Relaxed structures from a DFT study of interstitial Au in ZrO2 (Pca21)

They can include metastable forms and reference structures, such as a clean host or a free molecule. Learned potentials proposed many of the starting structures, and made any amorphous part.

A periodic cell (AuO64Zr32, charge +1), relaxed in r2SCAN:
97
Lattice="10.5722 0 0 5.2861 -10.1442 0 5.2861 0 -10.1948" pbc="T T T"
Zr 10.724 -8.931 -10.164
Zr 13.369 -6.224 -10.181
Zr 18.67 -6.233 -10.193
Zr 10.729 -3.872 -10.189
Zr 13.296 -1.194 -10.108
O 14.625 -9.908 -8.925
O 19.916 -9.936 -8.892
O 11.984 -5.236 -8.912
O 17.291 -5.234 -8.907
O 14.641 -4.855 -8.919
O 9.353 -4.848 -8.906
O 6.716 -0.17 -8.913
O 11.956 -0.143 -8.933
O 16.581 -7.917 -8.386
O 8.656 -7.236 -8.375
O 13.924 -7.235 -8.355
O 6.004 -2.878 -8.354
O 11.316 -2.826 -8.391
O 8.64 -2.154 -8.397
O 11.296 -7.962 -8.349
O 13.901 -2.131 -8.258
Zr 18.349 -8.94 -7.663
Zr 10.4 -6.266 -7.683
Zr 15.71 -6.224 -7.666
Zr 5.165 -1.155 -7.677
Zr 10.393 -1.132 -7.735
Zr 13.076 -8.946 -7.631
Zr 13.066 -3.872 -7.634
Zr 7.779 -3.85 -7.639
O 11.844 -0.091 -6.471
O 9.224 -9.892 -6.372
O 6.52 -5.252 -6.367
O 11.828 -5.335 -6.395
O 9.148 -4.948 -6.383
O 14.462 -4.872 -6.369
O 6.529 -0.184 -6.359
O 14.446 -10.007 -6.347
O 9.722 -2.453 -6.018
O 12.556 -7.971 -5.786
O 7.225 -7.927 -5.839
O 9.895 -7.229 -5.794
O 15.157 -7.241 -5.841
O 12.572 -2.985 -5.757
O 7.217 -2.876 -5.796
O 4.658 -2.175 -5.829
Zr 10.766 -8.923 -5.093
Zr 16.023 -8.871 -5.076
Zr 8.075 -6.27 -5.096
Zr 13.411 -6.248 -5.094
Zr 10.721 -4.151 -5.126
Zr 5.463 -3.912 -5.094
Zr 8.027 -1.159 -5.059
Zr 13.598 -1.165 -5.13
Au 10.951 -1.493 -4.772
O 12.136 -0.081 -3.879
O 9.424 -9.964 -3.819
O 6.704 -5.255 -3.817
O 11.987 -5.283 -3.826
O 9.333 -4.902 -3.817
O 14.636 -4.871 -3.82
O 6.716 -0.174 -3.804
O 14.611 -9.837 -3.701
O 6.013 -7.904 -3.276
O 8.651 -7.261 -3.267
O 13.924 -7.215 -3.252
O 5.979 -2.887 -3.261
O 3.349 -2.171 -3.274
O 11.286 -7.942 -3.241
O 8.572 -2.162 -3.218
O 11.19 -3.024 -2.902
Zr 7.783 -8.912 -2.513
Zr 13.052 -8.927 -2.53
Zr 5.114 -6.226 -2.541
Zr 10.413 -6.249 -2.523
Zr 7.744 -3.895 -2.538
Zr 13.052 -3.866 -2.53
Zr 5.148 -1.179 -2.523
Zr 10.255 -1.209 -2.287
O 9.137 -9.941 -1.273
O 11.826 -5.299 -1.254
O 6.506 -5.247 -1.262
O 3.871 -4.859 -1.259
O 9.154 -4.865 -1.265
O 1.183 -0.161 -1.266
O 6.485 -0.163 -1.261
O 14.36 -9.97 -1.171
O 7.218 -7.936 -0.706
O 12.507 -7.936 -0.695
O 4.577 -7.253 -0.721
O 9.846 -7.233 -0.719
O 1.965 -2.892 -0.652
O 7.209 -2.875 -0.724
O 4.583 -2.159 -0.702
O 9.808 -2.183 -0.543
Zr 10.735 -8.917 -0.016
Zr 10.774 -3.916 -0.007
Zr 2.798 -1.165 -0.01

A periodic cell (AuO64Zr32, atomic moments summing to 0.8 μB), relaxed in r2SCAN:
97
Lattice="10.5722 0 0 5.2861 -10.1442 0 5.2861 0 -10.1948" pbc="T T T"
Zr 13.369 -6.226 -10.179
Zr 16.004 -3.831 -10.177
Zr 18.715 -6.213 -10.08
Zr 10.728 -3.807 -10.14
Zr 13.362 -1.151 -10.147
O 14.623 -9.901 -8.924
O 19.905 -9.91 -8.91
O 11.999 -5.212 -8.897
O 17.299 -5.181 -8.912
O 14.625 -4.821 -8.935
O 6.685 -0.152 -8.929
O 11.961 -0.161 -8.899
O 9.381 -4.864 -8.849
O 11.255 -7.927 -8.456
O 16.547 -7.904 -8.385
O 13.911 -7.21 -8.402
O 5.987 -2.83 -8.352
O 8.614 -2.144 -8.369
O 8.623 -7.216 -8.255
O 11.264 -2.808 -8.343
O 13.913 -2.13 -8.342
Zr 13.013 -8.914 -7.693
Zr 15.709 -6.186 -7.71
Zr 13.026 -3.823 -7.654
Zr 18.263 -8.918 -7.613
Zr 10.442 -6.278 -7.606
Zr 7.774 -3.842 -7.622
Zr 5.108 -1.135 -7.636
Zr 10.387 -1.102 -7.638
O 9.109 -9.907 -6.364
O 14.362 -9.896 -6.358
O 6.479 -5.217 -6.366
O 11.769 -5.172 -6.393
O 14.421 -4.802 -6.398
O 6.488 -0.128 -6.378
O 9.129 -4.859 -6.346
O 11.713 -0.121 -6.34
O 12.277 -7.77 -6.094
O 15.148 -7.177 -5.998
O 9.819 -2.183 -5.863
O 7.135 -7.92 -5.762
O 9.801 -7.232 -5.763
O 7.188 -2.879 -5.798
O 12.473 -2.823 -5.824
O 4.562 -2.136 -5.794
Zr 13.362 -6.25 -5.277
Zr 10.695 -8.934 -5.107
Zr 8.044 -6.221 -5.115
Zr 5.404 -3.858 -5.091
Zr 10.702 -3.866 -5.119
Zr 8.093 -1.202 -5.147
Zr 13.315 -1.116 -5.11
Zr 15.84 -8.836 -5.011
O 13.854 -8.006 -4.151
O 11.965 -5.231 -3.887
O 6.625 -0.305 -3.88
O 9.31 -9.932 -3.829
O 6.719 -5.223 -3.797
O 14.657 -4.96 -3.828
O 9.329 -4.849 -3.817
O 11.976 -0.135 -3.804
O 9.399 -0.041 -3.818
O 8.576 -7.217 -3.253
O 11.271 -2.89 -3.295
O 3.311 -2.182 -3.286
O 11.226 -8.022 -3.229
O 5.87 -7.908 -3.192
O 5.928 -2.915 -3.213
O 8.601 -2.193 -3.248
Zr 13.049 -9.305 -2.607
Zr 7.743 -8.94 -2.556
Zr 10.325 -6.23 -2.56
Zr 5.052 -1.195 -2.565
Au 13.249 -6.774 -2.493
Zr 13.039 -3.866 -2.537
Zr 7.77 -3.845 -2.533
Zr 10.471 -1.233 -2.513
Zr 5.269 -6.129 -2.43
O 14.449 -9.964 -1.272
O 9.132 -9.915 -1.291
O 11.712 -5.162 -1.267
O 9.126 -4.865 -1.275
O 1.225 -0.151 -1.269
O 6.491 -0.236 -1.287
O 6.54 -5.176 -1.206
O 3.913 -4.708 -1.188
O 7.22 -7.909 -0.75
O 1.9 -2.801 -0.766
O 9.87 -7.221 -0.729
O 7.225 -2.846 -0.671
O 9.839 -2.163 -0.697
O 4.567 -2.111 -0.692
O 4.675 -7.139 -0.578
O 12.561 -8.035 -0.525
Zr 5.431 -8.932 -0.015
Zr 10.739 -8.922 -0.018
Zr 2.797 -1.133 -0.003

A periodic cell (AuO64Zr32, charge -1), relaxed in r2SCAN:
97
Lattice="10.5722 0 0 5.2861 -10.1442 0 5.2861 0 -10.1948" pbc="T T T"
Zr 16.093 -8.969 -10.163
Zr 10.629 -8.822 -10.054
Zr 8.076 -1.158 -10.129
Zr 13.404 -1.171 -10.121
O 9.016 -7.672 -9.047
O 11.989 -5.253 -8.976
O 17.325 -5.293 -8.957
O 9.312 -4.871 -9.001
O 20.003 -10.084 -8.852
O 14.693 -9.934 -8.88
O 14.664 -4.871 -8.923
O 6.748 -0.141 -8.862
O 12.055 -0.139 -8.882
O 6.052 -2.904 -8.363
O 11.317 -2.875 -8.376
O 16.681 -7.927 -8.307
O 13.98 -7.229 -8.297
O 8.667 -2.157 -8.282
O 13.969 -2.219 -8.299
O 11.352 -7.925 -8.193
Zr 10.283 -6.225 -7.769
Zr 15.768 -6.212 -7.669
Zr 13.076 -3.918 -7.67
Zr 13.129 -8.953 -7.607
Zr 7.82 -3.915 -7.638
Zr 5.189 -1.222 -7.645
Zr 10.503 -1.144 -7.643
Zr 18.48 -8.759 -7.543
O 8.389 -6.776 -7.087
O 11.892 -5.256 -6.436
O 6.511 -5.172 -6.373
O 14.513 -4.835 -6.391
O 9.316 -4.646 -6.367
O 6.668 -0.32 -6.357
O 11.9 -0.175 -6.359
O 9.276 -9.906 -6.323
O 14.55 -9.929 -6.345
O 15.29 -7.215 -5.786
O 12.586 -2.887 -5.795
O 12.673 -8.089 -5.686
O 7.3 -2.899 -5.744
O 4.657 -2.096 -5.737
O 10.009 -2.095 -5.749
O 7.344 -8.133 -5.462
Au 10.623 -6.944 -5.271
Zr 8.074 -6.243 -5.097
Zr 13.51 -6.246 -5.134
Zr 10.801 -3.856 -5.087
Zr 5.486 -3.836 -5.088
Zr 8.237 -1.226 -5.088
Zr 13.387 -1.156 -5.085
Zr 10.856 -9.388 -4.972
Zr 16.079 -8.984 -5.046
O 6.715 -5.228 -3.851
O 14.651 -4.863 -3.871
O 14.68 -9.956 -3.761
O 12.048 -5.245 -3.849
O 9.35 -4.833 -3.78
O 12.012 -0.232 -3.757
O 9.365 -10.022 -3.733
O 6.782 -0.333 -3.74
O 13.929 -7.235 -3.304
O 5.984 -7.986 -3.206
O 5.994 -2.921 -3.182
O 11.3 -2.875 -3.224
O 3.376 -2.203 -3.247
O 8.687 -2.188 -3.227
O 11.268 -8.113 -3.121
O 8.56 -7.188 -3.035
Zr 5.179 -6.221 -2.631
Zr 7.818 -3.891 -2.55
Zr 13.065 -3.877 -2.568
Zr 7.732 -8.954 -2.467
Zr 13.105 -8.947 -2.523
Zr 10.386 -6.303 -2.504
Zr 10.445 -1.169 -2.466
Zr 5.131 -1.242 -2.429
O 6.564 -5.261 -1.305
O 11.818 -5.251 -1.309
O 9.197 -4.882 -1.251
O 3.923 -4.841 -1.334
O 9.149 -9.951 -1.205
O 14.419 -9.939 -1.19
O 1.205 -0.161 -1.198
O 6.525 -0.205 -1.215
O 4.644 -7.219 -0.948
O 12.491 -7.918 -0.791
O 1.97 -2.87 -0.704
O 7.258 -2.881 -0.695
O 9.892 -2.197 -0.669
O 7.214 -7.967 -0.585
O 9.905 -7.248 -0.625
O 4.589 -2.174 -0.639
Zr 13.437 -6.254 -0.14
Zr 8.122 -6.262 -0.002
Zr 5.514 -3.889 -0.039
Zr 10.78 -3.901 -0.014

A periodic cell (AuO64Zr32, charge -2, atomic moments summing to 0.7 μB), relaxed in r2SCAN:
97
Lattice="10.5722 0 0 5.2861 -10.1442 0 5.2861 0 -10.1948" pbc="T T T"
Zr 15.967 -3.876 -10.18
Zr 15.845 -8.806 -10.147
O 13.846 -7.995 -9.299
O 19.853 -9.944 -8.965
O 11.961 -5.277 -8.988
O 6.586 -0.369 -9.047
O 9.434 -0.072 -9.005
O 17.261 -5.239 -8.906
O 14.626 -4.969 -8.923
O 9.332 -4.842 -8.894
O 11.976 -0.139 -8.922
O 11.156 -8.099 -8.455
O 11.299 -2.873 -8.423
O 8.587 -2.191 -8.353
O 13.906 -2.192 -8.387
O 8.546 -7.207 -8.307
O 5.918 -2.928 -8.314
O 16.397 -7.943 -8.242
Zr 13.088 -9.307 -7.886
Zr 18.313 -8.945 -7.676
Zr 10.358 -6.271 -7.664
Zr 5.047 -1.184 -7.674
Zr 10.476 -1.233 -7.662
Zr 7.753 -3.87 -7.643
Zr 13.05 -3.93 -7.602
Zr 15.724 -6.159 -7.51
Au 13.076 -6.869 -7.234
O 11.585 -4.994 -6.46
O 9.141 -9.916 -6.425
O 14.459 -9.924 -6.439
O 9.069 -4.887 -6.362
O 11.809 -0.177 -6.399
O 6.527 -0.099 -6.416
O 6.511 -5.192 -6.323
O 14.51 -4.65 -6.225
O 7.271 -7.957 -5.823
O 9.971 -7.214 -5.774
O 7.219 -2.817 -5.795
O 12.492 -2.791 -5.828
O 4.617 -2.073 -5.776
O 9.839 -2.144 -5.833
O 15.331 -7.13 -5.58
Zr 16.016 -8.967 -5.148
Zr 8.072 -6.231 -5.098
Zr 10.69 -3.809 -5.089
Zr 8.075 -1.1 -5.116
Zr 13.391 -1.137 -5.132
Zr 10.785 -8.922 -5.045
Zr 5.453 -3.82 -5.04
O 12.725 -8.222 -4.76
Zr 13.534 -6.314 -4.808
O 9.334 -9.91 -3.861
O 14.635 -9.949 -3.856
O 11.975 -0.179 -3.869
O 6.737 -5.229 -3.8
O 12.009 -5.238 -3.836
O 9.336 -4.822 -3.839
O 6.63 -0.3 -3.8
O 14.708 -4.885 -3.698
O 5.94 -7.982 -3.364
O 8.596 -7.201 -3.312
O 3.326 -2.154 -3.265
O 8.643 -2.154 -3.305
O 5.966 -2.855 -3.219
O 11.282 -2.859 -3.244
O 11.068 -8.027 -3.028
O 13.95 -7.134 -2.875
Zr 7.724 -8.926 -2.636
Zr 12.934 -8.899 -2.61
Zr 10.393 -6.186 -2.589
Zr 7.748 -3.814 -2.566
Zr 10.385 -1.154 -2.564
Zr 13.075 -3.875 -2.534
Zr 5.106 -1.124 -2.546
Zr 5.243 -6.331 -2.407
O 9.076 -9.887 -1.301
O 14.383 -9.91 -1.326
O 11.775 -5.216 -1.284
O 6.506 -5.137 -1.277
O 9.132 -4.796 -1.295
O 1.223 -0.14 -1.333
O 6.431 -0.12 -1.26
O 3.856 -4.837 -1.216
O 6.958 -7.715 -1.09
O 9.884 -7.097 -0.837
O 4.543 -2.187 -0.765
O 1.904 -2.903 -0.707
O 7.197 -2.807 -0.747
O 9.858 -2.141 -0.722
O 12.439 -7.936 -0.602
O 4.558 -7.183 -0.549
Zr 8.067 -6.26 -0.129
Zr 2.806 -1.226 -0.101
Zr 5.389 -8.958 -0.048
Zr 13.33 -6.225 -0.008
Zr 5.426 -3.873 -0.003
Zr 8.026 -1.109 -0.032

A periodic cell (AuO64Zr32, charge +1), relaxed in r2SCAN:
97
Lattice="10.5722 0 0 5.2861 -10.1442 0 5.2861 0 -10.1948" pbc="T T T"
Zr 16.039 -3.864 -10.17
Zr 8.111 -1.161 -10.191
Zr 13.336 -6.27 -10.129
O 14.668 -9.93 -8.928
O 19.953 -9.926 -8.911
O 11.988 -5.226 -8.945
O 17.316 -5.25 -8.915
O 14.657 -4.871 -8.902
O 9.365 -4.842 -8.936
O 6.723 -0.175 -8.922
O 12.034 -0.166 -8.911
O 16.608 -7.958 -8.354
O 11.347 -7.908 -8.407
O 8.663 -7.236 -8.417
O 6.037 -2.9 -8.353
O 11.321 -2.856 -8.388
O 8.662 -2.168 -8.361
O 13.967 -2.175 -8.38
O 13.932 -7.214 -8.273
Zr 10.416 -6.217 -7.754
Zr 15.761 -6.237 -7.683
Zr 13.09 -3.879 -7.672
Zr 5.136 -1.204 -7.693
Zr 10.451 -1.156 -7.679
Zr 13.093 -8.954 -7.647
Zr 18.382 -8.926 -7.636
Zr 7.816 -3.881 -7.636
O 11.87 -5.175 -6.475
O 9.168 -10.046 -6.389
O 14.488 -9.955 -6.378
O 6.549 -5.264 -6.365
O 9.18 -4.957 -6.359
O 14.531 -4.837 -6.38
O 6.568 -0.278 -6.405
O 11.831 -0.194 -6.37
O 9.745 -7.567 -6.077
O 9.893 -2.185 -5.853
O 12.607 -8.068 -5.765
O 7.243 -7.961 -5.79
O 15.252 -7.255 -5.831
O 7.294 -2.913 -5.786
O 12.539 -2.877 -5.832
O 4.633 -2.171 -5.8
Zr 10.745 -9.246 -5.136
Zr 16.06 -8.994 -5.098
Zr 13.612 -6.256 -5.137
Zr 8.044 -6.236 -5.06
Zr 5.497 -3.863 -5.1
Zr 10.756 -3.809 -5.087
Zr 8.151 -1.188 -5.102
Zr 13.382 -1.214 -5.098
Au 10.943 -6.595 -4.825
O 12.111 -5.215 -3.855
O 9.36 -9.986 -3.825
O 14.663 -9.957 -3.828
O 6.728 -5.258 -3.814
O 14.709 -4.893 -3.825
O 6.726 -0.224 -3.835
O 12.017 -0.194 -3.821
O 9.336 -4.773 -3.724
O 6.004 -7.969 -3.263
O 13.951 -7.255 -3.284
O 11.324 -2.853 -3.289
O 3.387 -2.2 -3.262
O 8.666 -2.152 -3.256
O 8.599 -7.234 -3.22
O 6.021 -2.883 -3.246
O 11.225 -8.094 -2.912
Zr 7.774 -8.97 -2.546
Zr 13.077 -8.949 -2.538
Zr 5.169 -6.258 -2.533
Zr 7.789 -3.865 -2.539
Zr 13.09 -3.862 -2.529
Zr 5.152 -1.189 -2.523
Zr 10.43 -1.164 -2.546
Zr 10.307 -6.274 -2.321
O 9.183 -9.943 -1.273
O 14.471 -9.941 -1.267
O 6.519 -5.244 -1.273
O 11.79 -5.237 -1.261
O 3.881 -4.869 -1.283
O 1.247 -0.18 -1.269
O 6.566 -0.231 -1.259
O 9.115 -4.898 -1.191
O 7.244 -7.957 -0.729
O 12.571 -7.974 -0.659
O 4.613 -7.233 -0.713
O 1.959 -2.869 -0.721
O 7.251 -2.871 -0.703
O 4.594 -2.164 -0.716
O 9.893 -2.182 -0.721
O 9.851 -7.251 -0.564
Zr 5.471 -8.951 -0.005
Zr 10.803 -8.986 -0.014
Zr 13.396 -6.241 -0.021
Zr 5.48 -3.855 -0.025
Zr 8.122 -1.165 -0.003

A periodic cell (AuO64Zr32, charge -2, atomic moments summing to 0.7 μB), relaxed in r2SCAN:
97
Lattice="10.5722 0 0 5.2861 -10.1442 0 5.2861 0 -10.1948" pbc="T T T"
Zr 16.095 -8.959 -10.154
Zr 10.649 -8.821 -10.058
Zr 8.087 -1.158 -10.127
Zr 13.405 -1.161 -10.118
O 9.038 -7.67 -9.023
O 11.997 -5.251 -8.972
O 17.318 -5.298 -8.959
O 9.316 -4.884 -9
O 20.014 -10.081 -8.858
O 14.7 -9.943 -8.875
O 14.667 -4.873 -8.915
O 6.753 -0.152 -8.868
O 12.061 -0.138 -8.873
O 6.051 -2.912 -8.364
O 11.315 -2.88 -8.372
O 11.408 -7.914 -8.266
O 16.686 -7.925 -8.312
O 14.004 -7.239 -8.308
O 8.669 -2.167 -8.289
O 13.967 -2.224 -8.306
Zr 10.287 -6.253 -7.734
Zr 15.772 -6.214 -7.664
Zr 13.075 -3.93 -7.665
Zr 5.186 -1.234 -7.657
Zr 13.131 -8.955 -7.607
Zr 7.822 -3.935 -7.634
Zr 10.501 -1.159 -7.627
Zr 18.494 -8.735 -7.522
O 8.341 -6.703 -7.107
O 11.921 -5.293 -6.44
O 6.493 -5.157 -6.362
O 14.509 -4.845 -6.386
O 9.324 -4.599 -6.39
O 6.675 -0.345 -6.377
O 11.896 -0.181 -6.35
O 9.25 -9.953 -6.33
O 14.558 -9.942 -6.345
O 15.29 -7.217 -5.79
O 12.581 -2.904 -5.8
O 4.648 -2.113 -5.752
O 12.698 -8.102 -5.7
O 7.296 -2.905 -5.729
O 10.009 -2.111 -5.732
O 7.336 -8.118 -5.485
Au 10.544 -6.98 -5.253
Zr 16.077 -8.985 -5.052
Zr 13.49 -6.262 -5.136
Zr 8.061 -6.213 -5.092
Zr 10.804 -3.924 -5.073
Zr 5.472 -3.836 -5.08
Zr 8.249 -1.24 -5.081
Zr 13.371 -1.173 -5.087
Zr 10.844 -9.425 -5.01
O 14.649 -4.863 -3.865
O 14.686 -9.949 -3.763
O 6.696 -5.221 -3.836
O 12.071 -5.235 -3.822
O 9.303 -4.76 -3.751
O 12.009 -0.228 -3.762
O 9.349 -10.009 -3.733
O 6.796 -0.318 -3.732
O 13.937 -7.239 -3.306
O 3.38 -2.2 -3.254
O 11.271 -8.088 -3.151
O 5.991 -7.982 -3.216
O 5.989 -2.905 -3.181
O 11.304 -2.873 -3.211
O 8.676 -2.161 -3.197
O 8.558 -7.177 -3.054
Zr 5.173 -6.224 -2.632
Zr 13.07 -3.87 -2.561
Zr 7.746 -8.947 -2.481
Zr 13.097 -8.944 -2.534
Zr 10.386 -6.27 -2.53
Zr 7.801 -3.878 -2.536
Zr 10.444 -1.169 -2.467
Zr 5.13 -1.22 -2.437
O 6.557 -5.257 -1.297
O 11.825 -5.246 -1.301
O 3.924 -4.846 -1.329
O 9.154 -9.946 -1.201
O 14.417 -9.938 -1.196
O 9.19 -4.875 -1.236
O 1.213 -0.159 -1.205
O 6.522 -0.195 -1.211
O 4.642 -7.225 -0.946
O 12.499 -7.921 -0.785
O 1.975 -2.869 -0.695
O 7.254 -2.873 -0.68
O 4.591 -2.177 -0.653
O 9.898 -2.19 -0.658
O 7.224 -7.962 -0.617
O 9.909 -7.246 -0.635
Zr 13.442 -6.254 -0.128
Zr 8.127 -6.267 0.001
Zr 5.51 -3.893 -0.026
Zr 10.779 -3.904 -0.014

A periodic cell (AuO128Zr64, charge +3), relaxed in r2SCAN:
193
Lattice="0 10.1442 10.1948 0 10.1442 -10.1948 -10.5722 10.1442 0" pbc="T T T"
O -1.242 10.319 -8.885
O -3.859 15.046 -8.918
O -6.497 15.415 -8.912
O -9.159 20.042 -8.8
O -1.94 13.019 -8.385
O -7.191 18.07 -8.337
Zr -0.192 8.92 -7.623
Zr -2.821 11.333 -7.618
Zr -5.445 14.031 -7.643
Zr -8.093 16.353 -7.628
O -4.062 15.034 -6.367
O -6.706 15.399 -6.356
O -1.469 10.314 -6.334
O -9.455 20.113 -6.258
O -0.737 7.919 -5.827
O -3.371 12.328 -5.799
O -5.993 13.024 -5.809
O -0.739 13.022 -5.845
O -8.648 17.409 -5.825
O -3.367 17.425 -5.84
O -5.992 18.093 -5.803
O -8.728 22.505 -5.709
Zr -2.505 8.934 -5.089
Zr -5.131 11.324 -5.082
Zr -7.758 14.023 -5.088
Zr -2.487 14.032 -5.105
Zr -10.414 16.385 -5.103
Zr -5.122 16.384 -5.09
Zr -7.786 19.08 -5.053
Zr -10.514 21.501 -4.998
O -1.217 5.264 -3.813
O -3.879 9.935 -3.814
O -6.524 10.324 -3.771
O -1.242 10.293 -3.79
O -9.157 15.022 -3.817
O -3.866 15.021 -3.821
O -6.512 15.403 -3.819
O -1.233 15.396 -3.814
O -9.151 20.107 -3.779
O -3.865 20.105 -3.809
O -6.502 20.479 -3.827
O -9.158 25.16 -3.818
O -1.928 7.944 -3.258
O -7.2 13.022 -3.255
O -1.893 12.985 -3.321
O -9.85 17.419 -3.291
O -4.568 17.408 -3.271
O -7.207 18.116 -3.263
O -1.93 18.109 -3.254
O -7.211 23.172 -3.293
O -4.555 12.321 -3.243
O -9.885 22.459 -3.202
Zr -8.166 11.323 -2.704
Zr -0.175 3.905 -2.556
Zr -2.767 11.294 -2.601
Zr -5.41 14.034 -2.557
Zr -8.103 16.432 -2.595
Zr -2.804 16.398 -2.566
Zr -2.792 6.256 -2.542
Zr -5.44 8.906 -2.539
Zr -0.14 8.96 -2.528
Zr -0.152 14.037 -2.531
Zr -5.429 19.121 -2.542
Zr -8.08 21.475 -2.535
O -1.413 5.261 -1.263
O -4.045 9.959 -1.267
O -1.406 10.341 -1.254
O -4.017 15.049 -1.274
O -9.338 15.075 -1.283
O -1.392 15.443 -1.271
O -6.651 15.52 -1.304
O -4.069 20.116 -1.263
O -6.699 20.486 -1.269
O -9.332 25.174 -1.274
O -6.901 10.342 -1.247
O -9.34 20.098 -1.245
O -3.191 12.386 -0.785
O -8.67 12.551 -0.802
O -8.665 27.524 -0.765
O -0.695 2.878 -0.729
O -3.36 7.279 -0.736
O -6.031 7.958 -0.73
O -0.686 7.957 -0.72
O -5.857 13.143 -0.683
O -0.654 13.082 -0.686
O -8.615 17.4 -0.713
O -3.331 17.413 -0.73
O -5.96 18.137 -0.693
O -0.693 18.123 -0.688
O -8.606 22.473 -0.704
O -3.354 22.496 -0.733
O -5.984 23.182 -0.724
Zr -7.747 14.341 -0.057
Zr -2.49 3.891 0.003
Zr -5.114 6.248 -0.01
Zr -2.434 8.941 0.014
Zr -10.53 11.315 0.045
Zr -4.731 11.427 0.018
Zr -2.418 14.116 0.008
Zr -10.417 16.424 0.014
Zr -5.068 16.447 -0.006
Zr -7.755 19.117 0.004
Zr -2.5 19.11 0.009
Zr -10.386 21.486 0.011
Zr -5.122 21.48 0.008
Zr -7.757 24.178 -0.001
Zr -10.421 26.531 -0.005
Zr -7.83 8.76 0.102
Au -7.37 11.544 0.273
O -6.233 10.235 1.187
O -1.212 5.256 1.283
O -3.692 10.034 1.303
O -1.141 10.332 1.309
O -9.128 15.059 1.283
O -3.838 15.05 1.289
O -6.493 15.394 1.286
O -1.206 15.423 1.291
O -9.11 20.108 1.294
O -3.86 20.108 1.294
O -6.493 20.487 1.294
O -9.149 25.169 1.277
O -7.336 12.928 1.734
O -4.547 7.292 1.796
O -1.9 7.936 1.814
O -4.506 12.385 1.833
O -1.909 13.038 1.808
O -9.85 17.409 1.832
O -4.563 17.412 1.833
O -7.212 18.101 1.84
O -1.932 18.091 1.833
O -4.575 22.486 1.832
O -7.216 23.185 1.841
O -9.825 27.558 1.797
O -9.914 12.316 1.856
O -9.84 22.476 1.857
Zr -2.792 6.257 2.548
Zr -0.149 14.022 2.546
Zr -5.443 19.116 2.547
Zr -0.182 3.901 2.554
Zr -5.389 8.912 2.625
Zr -0.133 8.959 2.555
Zr -2.71 11.36 2.616
Zr -5.397 14.065 2.559
Zr -8.094 16.441 2.584
Zr -2.792 16.407 2.565
Zr -8.073 21.476 2.561
Zr -8.293 11.306 2.837
O -1.425 5.26 3.83
O -4.073 9.981 3.843
O -6.767 10.286 3.804
O -9.352 15.019 3.833
O -4.076 15.01 3.828
O -6.695 15.392 3.817
O -1.423 15.386 3.837
O -9.343 20.092 3.834
O -4.087 20.095 3.843
O -9.346 25.16 3.831
O -1.415 10.306 3.862
O -6.705 20.471 3.854
O -6.071 12.971 4.266
O -0.734 12.993 4.347
O -0.711 7.944 4.387
O -3.366 12.348 4.4
O -8.641 17.391 4.395
O -3.365 17.383 4.382
O -6.004 18.085 4.372
O -8.63 22.451 4.43
Zr -2.479 8.944 5.128
Zr -5.134 11.335 5.102
Zr -2.477 14.034 5.115
Zr -7.753 14.074 5.116
Zr -10.429 16.399 5.11
Zr -5.129 16.4 5.09
Zr -7.757 19.088 5.091
Zr -10.43 21.455 5.079
O -1.219 10.343 6.406
O -3.864 15.046 6.377
O -6.511 15.398 6.364
O -9.177 20.063 6.362
O -4.578 12.348 6.901
O -1.929 13.043 6.932
O -9.871 17.4 6.942
O -4.581 17.414 6.916
O -7.212 18.09 6.923
O -9.877 22.487 6.905
Zr -2.811 11.334 7.644
Zr -8.093 16.377 7.616
Zr -0.169 8.961 7.678
Zr -5.442 14.032 7.656
O -4.06 15.037 8.926
O -6.703 15.416 8.918
O -1.468 10.338 8.957
O -9.42 20.213 8.956
